Monoclinic BaAsBr from first principles

The starting structure is that of BaSe2 (C2/c), with Se replaced by equal parts of As and Br in one ordered arrangement.

Structure relaxed by PBEsol in the program GPAW. Also run on that structure: the hybrid HSE06 (VASP) and TPSS (VASP). Relaxed separately: the machine-learned potential PET-OMat-S.

Computing times, on virtual CPUs of a shared server
Method | k-points | One run
PBEsol (GPAW) | 6×6×3 | 62 s on 2 CPUs
TPSS (VASP) | 6×6×3 | not given
HSE06 (VASP) | 3×3×2 | not given
PET-OMat-S | n/a | under 1 s on 1 CPU
One run is the wall time to compute the 6-atom cell from scratch, at fixed geometry with those k-points, plus any analysis of its bands, orbitals and charges, which differs between methods.

The relaxed crystal lies within 0.1 Å of the higher symmetry Fdd2. In a test of crystals so near a higher symmetry, about one in twenty had stopped over 1 meV per atom short of its minimum. The formation energy's elemental references include the Br2 molecule.

Property | Method and value
Band gap (eV) | PBEsol gives 0.00, HSE06 gives 0.72, TPSS gives 0.15
Formation energy (eV/atom) | PBEsol gives −1.050, PET-OMat-S gives −1.035
Volume per atom (Å³) | PBEsol gives 33.21, PET-OMat-S gives 35.43
Bulk modulus (GPa) | PET-OMat-S gives 26
Highest TO phonon at Γ (cm⁻¹) | PBEsol gives 123, PET-OMat-S gives 113

It has no band gap in PBEsol.

At 0 K, PBEsol finds a vibration that is very soft or unstable.

The crystal is monoclinic (Cc). Its primitive cell in POSCAR format:
BaAsBr
1.0
4.8297 -2.4668 -0.1401
4.8297 2.4668 -0.1401
-4.5577 0 8.4941
As Br Ba
2 2 2
Direct
0.4866 0.2379 0.9753
0.2379 0.4866 0.4753
0.764 0.5147 0.5277
0.5147 0.764 0.0277
0.1228 0.874 0.247
0.874 0.1228 0.747

Ba has 4 As at 3.32 to 3.35 and 4 Br at 3.27 to 3.40 Å.